Crystal record: Ba2SrCa3Mg6 (C2/m)

Ba2SrCa3Mg6 was modelled from BaMg (Pmma) by replacing 50% of the Ba by Sr in an ordered pattern, then replacing Sr by Ca, then replacing 33.3% of the Ba by Sr in an ordered pattern.

The geometry is from PBEsol (our DFT code, 420 eV cutoff) under symmetry constraints. Values from the hybrid HSE06 (our DFT code) and the hybrid HISS+SOC (our DFT code) follow a separate relaxation.

Computing times, on virtual CPUs of a shared AMD EPYC server
Method | k-points | One run
PBEsol (our DFT code) | 5×5×4 | 58 s on 1 CPU
r2SCAN (our DFT code) | 5×5×4 | 74 s on 1 CPU
HSE06 (our DFT code) | 5×5×4 | 72 s on 8 CPUs
HISS+SOC (our DFT code) | 5×5×4 | 6.6 min on 16 CPUs
One run is the wall time to compute the 12-atom cell from scratch, at fixed geometry with those k-points, plus any analysis of its bands, orbitals and charges, which differs between methods.

HSE06 tends to make a metal's bands too wide and its moments too large, so a GGA is often nearer to measurement. HISS+SOC tends to make a metal's bands too wide and its moments too large, so a GGA is often nearer to measurement. HISS is a doubly range-separated hybrid on PBE, with exact exchange only at middle range. The density of states is a broadened average over interpolated bands, and can be 20% or more from the value at the Fermi level itself.

Property | Method and value
Formation energy (eV/atom) | PBEsol gives −0.050, HSE06 gives −0.032
Volume per atom (Å³) | PBEsol gives 33.85, HSE06 gives 36.00, HISS+SOC gives 36.35
Bulk modulus (GPa) | PBEsol gives 21
Density of states within 0.4 eV of E_F (states/eV per atom) | PBEsol gives 0.88, HSE06 gives 0.76, HISS+SOC gives 0.75
Shear modulus (GPa) | PBEsol gives 12
Debye temperature from elasticity (K) | PBEsol gives 221

It has no band gap in PBEsol. It has none in HSE06 or HISS+SOC either. Local-orbital PBEsol in the program CP2K has no result, as its relaxation didn't settle in 14 steps.

At 0 K, PBEsol finds no imaginary vibration at the zone centre.

data_Ba2SrCa3Mg6
_symmetry_space_group_name_H-M 'C2/m'
_symmetry_Int_Tables_number 12
_cell_length_a 11.479
_cell_length_b 8.234
_cell_length_c 9.14
_cell_angle_alpha 90
_cell_angle_beta 109.9
_cell_angle_gamma 90
loop_
_atom_site_label
_atom_site_fract_x
_atom_site_fract_y
_atom_site_fract_z
Mg1 0.0866 0.2444 0.3277
Mg2 0.25 0.25 0
Ca1 0.1649 0 0.6672
Ca2 0 0.5 0
Sr1 0 0 0
Ba1 0.3411 0 0.3399